Zr6CN5 (P-31m)

This crystal was modelled from Nb6CN5 (P-31m; itself made from NbN by substitution) by replacing Nb by Zr.

How was it computed?
The geometry is from r2SCAN (our DFT code, 500 eV cutoff) under symmetry constraints. Values from the hybrid HSE06 (our DFT code) and PBEsol (our DFT code) follow a separate relaxation.

Computing times, on virtual CPUs of a shared AMD EPYC server
Method | k-points | One run
r2SCAN (our DFT code) | 7×7×6 | 44 s on 1 CPU
PBEsol (our DFT code) | 7×7×6 | 28 s on 1 CPU
rSCAN (VASP) | 7×7×6 | not given
HSE06 (our DFT code) | 7×7×6 | 49 s on 6 CPUs
One run is the wall time to compute the 12-atom cell from scratch, at fixed geometry with those k-points, plus any analysis of its bands, orbitals and charges, which differs between methods.

The formation energy's elemental references include diamond-cubic C. The resistivity is only the part that phonons cause in a perfect, ordered crystal, by the Boltzmann equation with harmonic phonons and no thermal expansion. In tests, half of 74 compounds measured 1.1 to 2 times r2SCAN's value, or 1.2 to 2.1 times PBEsol's, in part from their defects. A quarter measured more, carbides often several times as much, and a few about a third less than was computed. The mean over directions is the inverse of the mean conductivity, and is near a polycrystal's value. HSE06 tends to make a metal's bands too wide and its moments too large, so a GGA is often nearer to measurement.

Where are the atoms?
The crystal is trigonal (P-31m). Its primitive cell in POSCAR format:
Zr6CN5
1.0
5.5452 0 0
-2.7726 4.8023 0
0 0 5.5096
C N Zr
1 5 6
Direct
0 0 0.5
0 0 0
0.3333 0.6667 0.5
0.3333 0.6667 0
0.6667 0.3333 0.5
0.6667 0.3333 0
0.3337 0 0.7462
0.3337 0.3337 0.2538
0.6663 0.6663 0.7462
0.6663 0 0.2538
0 0.3337 0.7462
0 0.6663 0.2538

What is known of its stability?
At 0 K, r2SCAN finds no imaginary vibration in a supercell of 96 atoms.

What does the calculation predict?
Property | r2SCAN | HSE06 | PBEsol
Formation energy (eV/atom) | −1.736 | −1.656 | −1.704
Volume per atom (Å³) | 12.23 | 12.05 | 11.94
Resistivity from phonons at 300 K (mean over directions), in μΩ cm | 27.1 | n/a | 21.3
Bulk modulus (GPa) | n/a | n/a | 258

It has no band gap in r2SCAN, and the states at the Fermi level are mainly Zr d. It has none in HSE06 either.